Crystal record: AuAlTi2O6 (Pmm2)

The starting structure is that of PbTiO3 (P4mm), with Pb replaced by equal parts of Au and Al in one ordered arrangement.

How was it computed?
The geometry is from PBEsol (Quantum ESPRESSO, 80 Ry cutoff) under symmetry constraints. Single-point runs followed with LAK (VASP). Values from the machine-learned potential MACE-MPA-0 follow a separate relaxation.

Computing times, on virtual CPUs of a shared server
Method | k-points | One run
PBEsol (Quantum ESPRESSO) | 8×3×5 | 3.1 min on 4 CPUs
LAK (VASP) | 8×3×5 | not given
MACE-MPA-0 | n/a | under 1 s on 1 CPU
One run is the wall time to compute the 10-atom cell from scratch, at fixed geometry with those k-points, plus any analysis of its bands, orbitals and charges, which differs between methods.

A machine-learned potential finds that this structure, once disturbed, distorts and gains at least 159 meV per atom. Relaxed with PBEsol (GPAW) in place of PBEsol (Quantum ESPRESSO), this cell has proportions that differ by 2%, so its geometry is uncertain. In PBEsol, the conduction edge lies off the points of symmetry and was only roughly located, which at times puts the electron mass 10% or more off.

Where are the atoms?
{"space_group": "Pmm2 (No. 25)", "abc_angstrom": [3.352, 8.179, 4.946], "angles": [90, 90, 90], "sites": [["O", "1c", 0.5, 0, 0.512], ["O", "2g", 0, 0.3146, 0.4512], ["O", "2h", 0.5, 0.1824, 0.0338], ["O", "1d", 0.5, 0.5, 0.756], ["Al", "1b", 0, 0.5, 0.6581], ["Ti", "2h", 0.5, 0.2098, 0.3791], ["Au", "1a", 0, 0, 0.9652]]}

What does the calculation predict?
Method | Band gap (eV) | Formation energy (eV/atom) | Volume per atom (Å³) | Harmonic-mean electron mass (m_e)
PBEsol | 1.35 | −2.285 | 13.56 | 2.967
MACE-MPA-0 | n/a | −2.386 | 14.36 | n/a
LAK | 1.57 | n/a | n/a | 2.784

In PBEsol the gap is nearly direct; the conduction edge is mainly Ti d.

What is known of its stability?
At 0 K, MACE-MPA-0 finds it unstable, with imaginary vibration at the zone centre (down to 155i cm⁻¹).